Relaxed structures: BaMg11Zn

One point defect at a time was put into BaMg11Zn: Zn-on-Mg antisite (next to 8 Mg and 2 Zn); Mg vacancy (next to 2 Ba, 9 Mg and 1 Zn); Zn-on-Mg antisite (next to 2 Ba, 9 Mg and 1 Zn). The perfect cell has 26 atoms. Its lattice was held, and the atoms relaxed.

BaMg11Zn (P-1), relaxed in r2SCAN:
{"group": "P-1", "cell": {"a": 5.835, "b": 7.901, "c": 7.914, "alpha": 82.63, "beta": 68.37, "gamma": 69.63}, "sites": [["Ba", "1a", 0, 0, 0], ["Mg", "1b", 0, 0, 0.5], ["Mg", "1c", 0, 0.5, 0], ["Mg", "1f", 0.5, 0, 0.5], ["Mg", "2i", 0.0006, 0.3594, 0.6473], ["Mg", "2i", 0.2877, 0.2303, 0.2172], ["Mg", "2i", 0.3518, 0.6405, 0.6473], ["Mg", "2i", 0.4948, 0.7698, 0.2171], ["Zn", "1e", 0.5, 0.5, 0]]}

BaMg11Zn (P-1), relaxed in PBEsol:
{"group": "P-1", "cell": {"a": 5.826, "b": 7.843, "c": 7.863, "alpha": 82.52, "beta": 68.25, "gamma": 69.44}, "sites": [["Ba", "1a", 0, 0, 0], ["Mg", "1b", 0, 0, 0.5], ["Mg", "1c", 0, 0.5, 0], ["Mg", "1f", 0.5, 0, 0.5], ["Mg", "2i", 0.0015, 0.6409, 0.351], ["Mg", "2i", 0.2896, 0.2276, 0.2154], ["Mg", "2i", 0.3524, 0.6408, 0.649], ["Mg", "2i", 0.4947, 0.7726, 0.2153], ["Zn", "1e", 0.5, 0.5, 0]]}

A neutral Zn-on-Mg antisite (next to 8 Mg and 2 Zn) in BaMg11Zn (P-1), 26-atom cell, relaxed in r2SCAN:
26
Lattice="-2.9174 -7.3565 0.003 -3.0926 0 -7.4041 8.577 0 -7.416" pbc="T T T"
Mg 2.573 -4.806 -12.133
Mg 5.493 -2.516 -12.142
Zn 4.036 -7.347 -11.19
Zn 4.113 0 -11.115
Zn 1.274 -0.009 -11.037
Mg -0.184 -4.84 -10.085
Mg 2.736 -2.551 -10.094
Mg 2.729 -5.796 -9.171
Mg 5.634 -1.556 -9.172
Mg -3.072 -5.754 -9.101
Mg -0.15 -1.608 -9.108
Ba 5.648 -7.351 -7.406
Mg -1.634 -3.678 -7.406
Mg 1.294 -3.706 -7.411
Mg 4.201 -3.678 -7.412
Mg 7.108 -3.65 -7.412
Ba 2.753 -0.005 -7.417
Mg 2.768 -5.801 -5.651
Mg -3.118 -5.748 -5.703
Mg -0.196 -1.603 -5.71
Mg 5.673 -1.56 -5.652
Mg -0.111 -4.773 -4.737
Mg 2.798 -2.616 -4.732
Mg 1.371 0 -3.705
Mg -2.973 -4.741 -2.675
Mg -0.064 -2.583 -2.67

A neutral Zn-on-Mg antisite (next to 8 Mg and 2 Zn) in BaMg11Zn (P-1), 26-atom cell, relaxed in PBEsol:
26
Lattice="-2.9132 -7.303 0.0046 -3.0841 0 -7.3385 8.5688 0 -7.3567" pbc="T T T"
Mg 2.578 -4.788 -12.03
Mg 5.493 -2.48 -12.043
Zn 4.03 -7.293 -11.097
Zn 4.114 0 -11.021
Zn 1.284 -0.01 -10.941
Mg -0.179 -4.823 -9.995
Mg 2.736 -2.515 -10.008
Mg 2.727 -5.766 -9.07
Mg 5.627 -1.534 -9.074
Mg -3.062 -5.726 -9.002
Mg -0.144 -1.581 -9.009
Mg 7.101 -3.626 -7.352
Ba 2.755 -0.005 -7.354
Ba 5.643 -7.298 -7.346
Mg -1.627 -3.651 -7.341
Mg 1.297 -3.677 -7.347
Mg 4.199 -3.651 -7.35
Mg -3.111 -5.722 -5.672
Mg -0.193 -1.577 -5.68
Mg 2.771 -5.769 -5.625
Mg 5.671 -1.537 -5.63
Mg -0.096 -4.753 -4.698
Mg 2.808 -2.583 -4.693
Mg 1.371 0 -3.674
Mg -2.979 -4.72 -2.65
Mg -0.074 -2.55 -2.645

A neutral Mg vacancy (next to 2 Ba, 9 Mg and 1 Zn) in BaMg11Zn (P-1), 26-atom cell, relaxed in r2SCAN:
25
Lattice="-2.9174 -7.3565 0.003 -3.0926 0 -7.4041 8.577 0 -7.416" pbc="T T T"
Mg 2.596 -4.762 -12.138
Mg 5.571 -2.561 -12.118
Mg 1.197 -7.35 -11.099
Zn 4.106 -7.301 -11.073
Mg -0.228 -4.791 -10.056
Mg 2.714 -2.595 -10.064
Mg -0.165 -1.636 -9.229
Mg -3.085 -5.765 -9.149
Mg 2.745 -5.749 -9.059
Mg 5.7 -1.567 -9.1
Mg -4.529 -3.667 -7.392
Mg -1.612 -3.655 -7.39
Mg 4.203 -3.668 -7.407
Mg 1.267 -3.6 -7.353
Ba -3.023 -0.011 -7.372
Ba 2.694 -0.023 -7.405
Mg 2.713 -5.757 -5.731
Mg -3.127 -5.69 -5.664
Mg 5.669 -1.585 -5.72
Mg -0.143 -4.836 -4.753
Mg 2.905 -2.649 -4.748
Mg 1.283 -0.083 -3.78
Zn 4.244 -0.011 -3.776
Mg -0.071 -2.609 -2.684
Mg -2.963 -4.772 -2.633

A neutral Mg vacancy (next to 2 Ba, 9 Mg and 1 Zn) in BaMg11Zn (P-1), 26-atom cell, relaxed in PBEsol:
25
Lattice="-2.9132 -7.303 0.0046 -3.0841 0 -7.3385 8.5688 0 -7.3567" pbc="T T T"
Mg 2.617 -4.738 -12.042
Mg 1.199 -7.294 -11.004
Zn 4.1 -7.258 -10.99
Mg -0.228 -4.756 -9.951
Mg 2.695 -2.56 -9.975
Mg -3.079 -5.737 -9.052
Mg -0.164 -1.587 -9.095
Mg 2.737 -5.707 -8.968
Mg 5.691 -1.547 -9.01
Mg -4.519 -3.645 -7.327
Mg -1.606 -3.616 -7.312
Mg 4.203 -3.643 -7.348
Ba -3.042 -0.006 -7.323
Ba 2.716 -0.015 -7.349
Mg 1.271 -3.53 -7.247
Mg -3.127 -5.726 -5.675
Mg 2.711 -5.719 -5.692
Mg 5.672 -1.558 -5.695
Mg -0.147 -4.822 -4.713
Mg 2.929 -2.609 -4.697
Mg -2.953 -2.521 -4.674
Mg 1.283 -0.107 -3.773
Zn 4.245 -0.014 -3.738
Mg -0.081 -2.588 -2.664
Mg -2.971 -4.762 -2.629

A neutral Zn-on-Mg antisite (next to 2 Ba, 9 Mg and 1 Zn) in BaMg11Zn (P-1), 26-atom cell, relaxed in r2SCAN:
26
Lattice="-2.9174 -7.3565 0.003 -3.0926 0 -7.4041 8.577 0 -7.416" pbc="T T T"
Mg 2.625 -4.786 -12.143
Mg 4.101 -0.009 -11.1
Mg 2.703 -2.611 -10.055
Mg -0.19 -4.734 -10.046
Mg -3.063 -5.722 -9.157
Mg 2.764 -5.763 -9.1
Mg -0.155 -1.574 -9.128
Mg 5.68 -1.594 -9.1
Mg -4.54 -3.684 -7.395
Mg 4.202 -3.694 -7.399
Mg -1.617 -3.602 -7.363
Ba -3.051 -0.022 -7.383
Ba 2.705 -0.01 -7.392
Mg 1.27 -3.586 -7.342
Mg -3.119 -5.812 -5.743
Mg 2.702 -5.757 -5.698
Mg 5.635 -1.614 -5.697
Zn -0.175 -1.649 -5.64
Mg -0.168 -4.729 -4.764
Mg 2.726 -2.598 -4.756
Mg -2.929 -2.561 -4.737
Zn -1.547 -0.063 -3.771
Mg 1.34 -0.035 -3.77
Zn 4.269 -0.012 -3.726
Mg -2.975 -4.776 -2.685
Mg -0.056 -2.571 -2.702

A neutral Zn-on-Mg antisite (next to 2 Ba, 9 Mg and 1 Zn) in BaMg11Zn (P-1), 26-atom cell, relaxed in PBEsol:
26
Lattice="-2.9132 -7.303 0.0046 -3.0841 0 -7.3385 8.5688 0 -7.3567" pbc="T T T"
Mg 2.643 -4.764 -12.044
Mg 4.101 -0.009 -11.007
Mg 2.685 -2.577 -9.967
Mg -0.193 -4.71 -9.95
Mg -3.055 -5.689 -9.06
Mg 2.762 -5.731 -9.005
Mg 5.678 -1.572 -9.012
Mg -0.155 -1.535 -9.003
Mg -4.529 -3.657 -7.328
Mg 4.202 -3.667 -7.34
Mg -1.611 -3.577 -7.297
Mg 1.275 -3.552 -7.272
Ba -3.05 -0.021 -7.32
Ba 2.711 -0.011 -7.33
Mg -3.109 -5.81 -5.732
Mg 2.701 -5.724 -5.666
Mg 5.632 -1.588 -5.671
Zn -0.177 -1.62 -5.613
Mg -0.161 -4.709 -4.725
Mg 2.743 -2.565 -4.711
Mg -2.914 -2.531 -4.701
Zn -1.543 -0.06 -3.743
Mg 1.343 -0.036 -3.74
Zn 4.266 -0.016 -3.692
Mg -2.978 -4.758 -2.665
Mg -0.06 -2.542 -2.678
